Computed properties of PtCuGaIn (F-43m)

PtCuGaIn was derived from NiCuGaAl (F-43m) by replacing Ni by Pt, then replacing Al by In.

How was it computed?
We optimised the atoms and lattice with plane-wave r2SCAN in our DFT code, keeping the symmetry. We then ran RPA@r2SCAN (VASP) on the result. For comparison we relaxed it with the hybrid HSE06 (our DFT code) and PBEsol (our DFT code).

Computing times, on virtual CPUs of a shared AMD EPYC server
Method | k-points | One run
r2SCAN (our DFT code) | 10×10×10 | 21 s on 1 CPU
r2SCAN (VASP) | 10×10×10 | not given
PBEsol (our DFT code) | 10×10×10 | 18 s on 1 CPU
rSCAN (GPAW) | 10×10×10 | not given
mBEEF (VASP) | 10×10×10 | not given
HSE06 (our DFT code) | 8×8×8 | 31 s on 4 CPUs
RPA@r2SCAN (VASP) | n/a | not given
One run is the wall time to compute the 4-atom cell from scratch, at fixed geometry with those k-points, plus any analysis of its bands, orbitals and charges, which differs between methods. The RPA's time for a cell covers about twenty starts of its program, on the primitive cell and several k-meshes, which count as one run.

A machine-learned potential finds that this structure, once disturbed, distorts and gains at least 78 meV per atom. The RPA's numerical error is about 5 meV per atom in a crystal with a clear gap and 15 in one without, or at times three times that, so it doesn't resolve smaller differences. The Fermi velocity is from interpolated bands, which at times puts it 10 to 20% too low. HSE06 tends to make a metal's bands too wide and its moments too large, so a GGA is often nearer to measurement. The density of states is a broadened average over interpolated bands, and can be 20% or more from the value at the Fermi level itself.

Where are the atoms?
data_PtCuGaIn
_symmetry_space_group_name_H-M 'F-43m'
_symmetry_Int_Tables_number 216
_cell_length_a 6.323
_cell_length_b 6.323
_cell_length_c 6.323
_cell_angle_alpha 90
_cell_angle_beta 90
_cell_angle_gamma 90
loop_
_atom_site_label
_atom_site_fract_x
_atom_site_fract_y
_atom_site_fract_z
In1 0.25 0.25 0.75
Pt1 0 0 0
Cu1 0 0 0.5
Ga1 0.25 0.25 0.25

What does the calculation predict?
Property | Method and value
Formation energy (eV/atom) | r2SCAN gives −0.223, HSE06 gives −0.335, PBEsol gives −0.206, RPA@r2SCAN gives −0.263
Volume per atom (Å³) | r2SCAN gives 15.80, HSE06 gives 15.95, PBEsol gives 15.62
Density of states at E_F (states/eV per atom) | r2SCAN gives 0.23, HSE06 gives 0.20, PBEsol gives 0.26
Highest phonon at Γ (cm⁻¹) | HSE06 gives 159, PBEsol gives 163
Mean Fermi velocity (10⁵ m/s) | r2SCAN gives 11.4, HSE06 gives 13.1, PBEsol gives 10.3

It has no band gap in r2SCAN. It has none in HSE06 either.

What is known of its stability?
At 0 K, PBEsol finds almost no stiffness against one strain.